Relaxed structures: CuInTe2

In CuInTe2, one In atom in 8 was replaced by Ca or Rh. All runs used one cell of 32 atoms, in which the atoms and the lattice relaxed.

Ca substituting for In in CuInTe2 (I-42d), 1 in 8, relaxed in r2SCAN (VASP) (doubtful: the k-mesh, or the interpolation on it, may be too coarse):
{"group": "I-4", "cell": {"a": 8.876, "c": 24.976}, "sites": [["Ca", "2d", 0, 0.5, 0.75], ["Cu", "4e", 0, 0, 0.2491], ["Cu", "4f", 0, 0.5, 0.5048], ["Cu", "8g", 0.2449, 0.2549, 0.3768], ["In", "2a", 0, 0, 0], ["In", "2b", 0, 0, 0.5], ["In", "2c", 0, 0.5, 0.25], ["In", "8g", 0.2428, 0.2491, 0.1246], ["Te", "8g", 0.0148, 0.7374, 0.5643], ["Te", "8g", 0.0156, 0.2335, 0.3124], ["Te", "8g", 0.0171, 0.7276, 0.059], ["Te", "8g", 0.018, 0.2217, 0.8177]]}

Ca substituting for In in CuInTe2 (I-42d), 1 in 8, relaxed in PBEsol (GPAW) (doubtful: the k-mesh, or the interpolation on it, may be too coarse):
{"group": "I-4", "cell": {"a": 8.799, "c": 24.655}, "sites": [["Ca", "2d", 0, 0.5, 0.75], ["Cu", "4e", 0, 0, 0.2494], ["Cu", "4f", 0, 0.5, 0.5048], ["Cu", "8g", 0.2451, 0.7451, 0.1234], ["In", "2a", 0, 0, 0], ["In", "2b", 0, 0, 0.5], ["In", "2c", 0, 0.5, 0.25], ["In", "8g", 0.2429, 0.2497, 0.1246], ["Te", "8g", 0.0162, 0.7362, 0.5644], ["Te", "8g", 0.017, 0.2322, 0.3123], ["Te", "8g", 0.0185, 0.7265, 0.059], ["Te", "8g", 0.0186, 0.2205, 0.8175]]}

Ca substituting for In in CuInTe2 (I-42d), 1 in 8, relaxed in SG4 (VASP) (doubtful: the k-mesh, or the interpolation on it, may be too coarse):
{"group": "I-4", "cell": {"a": 8.806, "c": 24.665}, "sites": [["Ca", "2d", 0, 0.5, 0.75], ["Cu", "4e", 0, 0, 0.2494], ["Cu", "4f", 0, 0.5, 0.5053], ["Cu", "8g", 0.2446, 0.7447, 0.1234], ["In", "2a", 0, 0, 0], ["In", "2b", 0, 0, 0.5], ["In", "2c", 0, 0.5, 0.25], ["In", "8g", 0.2422, 0.2497, 0.1246], ["Te", "8g", 0.0165, 0.7361, 0.5646], ["Te", "8g", 0.0173, 0.2318, 0.3123], ["Te", "8g", 0.0191, 0.7257, 0.0588], ["Te", "8g", 0.0193, 0.22, 0.8176]]}

Rh substituting for In in CuInTe2 (I-42d), 1 in 8, relaxed in r2SCAN (VASP) (doubtful: the k-mesh, or the interpolation on it, may be too coarse):
{"group": "I-4", "cell": {"a": 8.816, "c": 24.363}, "sites": [["Cu", "4e", 0, 0, 0.2502], ["Cu", "4f", 0, 0.5, 0.0023], ["Cu", "8g", 0.2403, 0.2527, 0.8727], ["In", "2a", 0, 0, 0], ["In", "2b", 0, 0, 0.5], ["In", "2c", 0, 0.5, 0.25], ["In", "8g", 0.2379, 0.7499, 0.8712], ["Rh", "2d", 0, 0.5, 0.75], ["Te", "8g", 0.0148, 0.7306, 0.5628], ["Te", "8g", 0.0157, 0.2341, 0.3134], ["Te", "8g", 0.0176, 0.7371, 0.0651], ["Te", "8g", 0.0213, 0.2473, 0.8028]]}

Rh substituting for In in CuInTe2 (I-42d), 1 in 8, relaxed in PBEsol (GPAW) (doubtful: the k-mesh, or the interpolation on it, may be too coarse):
{"group": "I-4", "cell": {"a": 8.742, "c": 24.064}, "sites": [["Cu", "4e", 0, 0, 0.2503], ["Cu", "4f", 0, 0.5, 0.0025], ["Cu", "8g", 0.241, 0.2537, 0.8728], ["In", "2a", 0, 0, 0], ["In", "2b", 0, 0, 0.5], ["In", "2c", 0, 0.5, 0.25], ["In", "8g", 0.2372, 0.7508, 0.8712], ["Rh", "2d", 0, 0.5, 0.75], ["Te", "8g", 0.0152, 0.7295, 0.5628], ["Te", "8g", 0.0166, 0.2328, 0.3135], ["Te", "8g", 0.0196, 0.7358, 0.0651], ["Te", "8g", 0.023, 0.2475, 0.8026]]}

Rh substituting for In in CuInTe2 (I-42d), 1 in 8, relaxed in SG4 (VASP) (doubtful: the k-mesh, or the interpolation on it, may be too coarse):
{"group": "I-4", "cell": {"a": 8.75, "c": 24.043}, "sites": [["Cu", "4e", 0, 0, 0.2506], ["Cu", "4f", 0, 0.5, 0.0027], ["Cu", "8g", 0.2404, 0.2538, 0.8729], ["In", "2a", 0, 0, 0], ["In", "2b", 0, 0, 0.5], ["In", "2c", 0, 0.5, 0.25], ["In", "8g", 0.2361, 0.7507, 0.8708], ["Rh", "2d", 0, 0.5, 0.75], ["Te", "8g", 0.0153, 0.7288, 0.5628], ["Te", "8g", 0.017, 0.2326, 0.3137], ["Te", "8g", 0.0197, 0.7356, 0.0653], ["Te", "8g", 0.0243, 0.2473, 0.802]]}
